Crystal record: Mg4Hf2Ti2P3N5 (P1)

Mg4Hf2Ti2P3N5 was built from Mg2HfTiN4 (P2/m) by replacing 37.5% of the N by P in an ordered pattern.

Method
We optimised the atoms and lattice with plane-wave r2SCAN in VASP. We then ran the hybrid HSE06 (VASP) on the result. For comparison we relaxed it with PBEsol (VASP).

Computing times, on virtual CPUs of a shared Intel Xeon server
Method | k-points | One run
r2SCAN (VASP) | 7×6×6 | 7.4 min on 16 CPUs
PBEsol (VASP) | 7×6×6 | 3.3 min on 16 CPUs
HSE06 (VASP) | 4×3×3 | 39 min on 16 CPUs
One run is the wall time to compute the 16-atom cell from scratch, at fixed geometry with those k-points, plus any analysis of its bands, orbitals and charges, which differs between methods.

An atom moved by 1.2 Å as the cell relaxed, so its bonds may not be those that it was built with. The formation energy's elemental references include orthorhombic P.

Structure
The crystal is triclinic, P1 (No. 1), with a = 6.579 Å, b = 6.784 Å, c = 6.791 Å, α = 112.1°, β = 96.7°, γ = 117.6°. Its sites are P (0.755, 0.487, 0.235), (0.230, 0.990, 0.220), (0.757, 0.976, 0.764); N (0.249, 0.430, 0.699), (0.232, 0.900, 0.656), (0.790, 0.480, 0.691), (0.284, 0.544, 0.281), (0.729, 0.982, 0.298); Mg (0.982, 0.156, 0.153), (0.497, 0.586, 0.042), (0.465, 0.031, 0.963), (0.981, 0.488, 0.960); Ti (0.034, 0.548, 0.558), (0.473, 0.906, 0.439); Hf (0.025, 0.017, 0.521), (0.516, 0.480, 0.521).

Properties
Property | Method and value
Band gap (eV) | r2SCAN gives 0.37, HSE06 gives 0.73, PBEsol gives 0.00
Formation energy (eV/atom) | r2SCAN gives −1.147, PBEsol gives −1.026
Volume per atom (Å³) | r2SCAN gives 14.55, PBEsol gives 14.29
Harmonic-mean electron mass (m_e) | r2SCAN gives 0.399

In r2SCAN the gap is indirect; the valence edge is mainly P p and N p; the conduction edge is mainly Ti d and Hf d. The machine-learned potential MACE-MPA-0 has no result, as it relaxes the crystal to another structure.